Crystal record: Si3Ni2 (I4/mmm)

Si3Ni2 was built from Al3Ni2 (Immm; itself made from Al by substitution) by replacing Al by Si.

How was it computed?
Our DFT code relaxed the cell in r2SCAN, with our DFT code's soft PAW datasets, plane waves to 500 eV, Gaussian smearing of 0.1 eV. A copy was also relaxed with PBEsol (our DFT code).

Computing times, on virtual CPUs of a shared Intel Xeon server
Method | k-points | One run
r2SCAN (our DFT code) | 13×13×13 | 2.7 min on 1 CPU
PBEsol (our DFT code) | 13×13×13 | 2 min on 1 CPU
r2SCAN+rVV10 (our DFT code) | 13×13×13 | 88 s on 1 CPU
RPA@r2SCAN (VASP) | n/a | not given
PBEsol+DMFT (w2dynamics) | 12×12×12 | not given
One run is the wall time to compute the 5-atom cell from scratch, at fixed geometry with those k-points, plus any analysis of its bands, orbitals and charges, which differs between methods. The RPA's time for a cell covers about twenty starts of its program, on the primitive cell and several k-meshes, which count as one run. DMFT's k-points and times are for primitive cells, which can have fewer atoms, and one run covers its bands and all the iterations of its loop.

The cell's proportions changed by 29% as it relaxed. A machine-learned potential finds that this structure, once disturbed, distorts and gains at least 38 meV per atom. The properties listed below are for a state with no moment on Ni. The density of states is a broadened average over interpolated bands, and can be 20% or more from the value at the Fermi level itself.

What does the calculation predict?
Method | Formation energy (eV/atom) | Volume per atom (Å³) | Bulk modulus (GPa) | Density of states at E_F (states/eV per atom)
r2SCAN | −0.088 | 11.94 | n/a | 0.36
PBEsol | −0.247 | 11.92 | 158 | 0.40

It has no band gap in r2SCAN. The hybrid HSE12s in our DFT code has no result, as it relaxes the parent to another structure. Dynamical mean-field theory (PBEsol+DMFT in w2dynamics; U = 8.5 eV and J = 0.93 eV on Ni d) describes the paramagnet at 600 K. Such results depend on U and J. The paramagnet is a Fermi liquid. It has a mass enhancement of 1.1 and no large unscreened d moment.

What is known of its stability?
At 0 K, r2SCAN finds no imaginary vibration at the zone centre, though the machine-learned potential PET-OMat-S finds it unstable, with imaginary vibration in a supercell of 20 atoms (down to 64i cm⁻¹). The RPA's numerical error is about 5 meV per atom in a crystal with a clear gap and 15 in one without, or at times three times that, so it doesn't resolve smaller differences. Its formation energies count from magnetic elements whose own energies can be 0.1 to 0.2 eV per atom off. In RPA@r2SCAN (VASP), at the r2SCAN geometry, this crystal's formation energy from the elements is −0.011 eV/atom.

Where are the atoms?
The crystal is tetragonal (I4/mmm). Its primitive cell in JSON:
{"lattice_angstrom": [[0.0, 0.0, -3.232], [0.0, -3.2315, 0.0], [-5.7167, 1.6157, 1.616]], "species": ["Si", "Si", "Si", "Ni", "Ni"], "fractional": [[0.6082, 0.6082, 0.2164], [0.0, 0.0, 0.0], [0.3918, 0.3918, 0.7836], [0.8074, 0.8074, 0.6147], [0.1926, 0.1926, 0.3853]]}